Triclinic Sr4SnSi2GeO12 from first principles

Sr4SnSi2GeO12 was derived from BaSiO3 (P212121) by replacing 50% of the Si by Ge in an ordered pattern, then replacing Ba by Sr, then replacing 50% of the Ge by Sn in an ordered pattern.

How was it computed?
Our DFT code relaxed the cell in r2SCAN, with our DFT code's soft PAW datasets, plane waves to 500 eV, Gaussian smearing of 0.02 eV. That geometry also served for G0W0@HSE06 (VASP).

Computing times, on virtual CPUs of a shared AMD EPYC server
Method | k-points | One run
r2SCAN (our DFT code) | 5×4×2 | 1.8 min on 1 CPU
r2SCAN+rVV10 (our DFT code) | 5×4×2 | 60 s on 1 CPU
HSEsol (VASP) | 3×2×1 | not given
HSE06 (our DFT code) | 3×2×1 | 44 s on 1 CPU
G0W0@HSE06 (VASP) | 2×2×1 | not given
evGW0@r2SCAN (VASP) | 2×2×1 | not given
G0W0+BSE (VASP) | 5×4×2 | not given
One run is the wall time to compute the 20-atom cell from scratch, at fixed geometry with those k-points, plus any analysis of its bands, orbitals and charges, which differs between methods. The time of a method with +BSE in its name includes its semilocal bands and screening, but not the run whose gap it borrows.

The G0W0@HSE06 gap is rough, as its basis and k-mesh aren't fully converged.

Where are the atoms?
The crystal is triclinic (P1). Its primitive cell in POSCAR format:
Sr4SnSi2GeO12
1.0
4.2759 -0.0216 0.0075
-0.0255 5.5713 0.0286
0.0209 0.0645 12.6248
O Sn Ge Si Sr
12 1 1 2 4
Direct
0.2083 0.2572 0.5529
0.2801 0.725 0.071
0.7216 0.2209 0.4531
0.7522 0.7612 0.9593
0.2389 0.1763 0.918
0.2673 0.8607 0.4105
0.7413 0.4605 0.1389
0.7603 0.5404 0.6178
0.2446 0.6232 0.8015
0.2517 0.3692 0.3197
0.7452 0.9354 0.1695
0.7506 0.0704 0.6665
0.2219 0.8308 0.9211
0.3158 0.1679 0.4208
0.6659 0.7195 0.0906
0.8266 0.2734 0.5782
0.2277 0.2177 0.1363
0.2711 0.784 0.6217
0.7324 0.3645 0.8214
0.7764 0.6418 0.3312

What does the calculation predict?
Property | r2SCAN | G0W0@HSE06
Band gap (eV) | 3.43 | 5.83
Formation energy (eV/atom) | −2.789 | n/a
Volume per atom (Å³) | 15.04 | n/a
Mean static permittivity | 9.8 | n/a

In r2SCAN the gap is indirect; the valence edge is mainly O p. The self-consistent evGW0@r2SCAN in the program VASP gives a band gap of 5.71 eV. Excitons were added by the Bethe-Salpeter equation (G0W0+BSE, in VASP), on PBEsol bands moved rigidly to the gap of G0W0@HSE06. The equation's k-mesh and limited bands can put its refractive index 5% off, or 10% near the absorption edge. Too narrow a borrowed gap puts the excitons too low by as much, and an index too high. In G0W0+BSE, the mean refractive index at 589 nm is 1.75.

What is known of its stability?
At 0 K, r2SCAN finds no imaginary vibration at the zone centre. Its r2SCAN energy of mixing from Sr2SiGeO6 and Sr2SnSiO6 in the P21 structure is +3 meV/atom.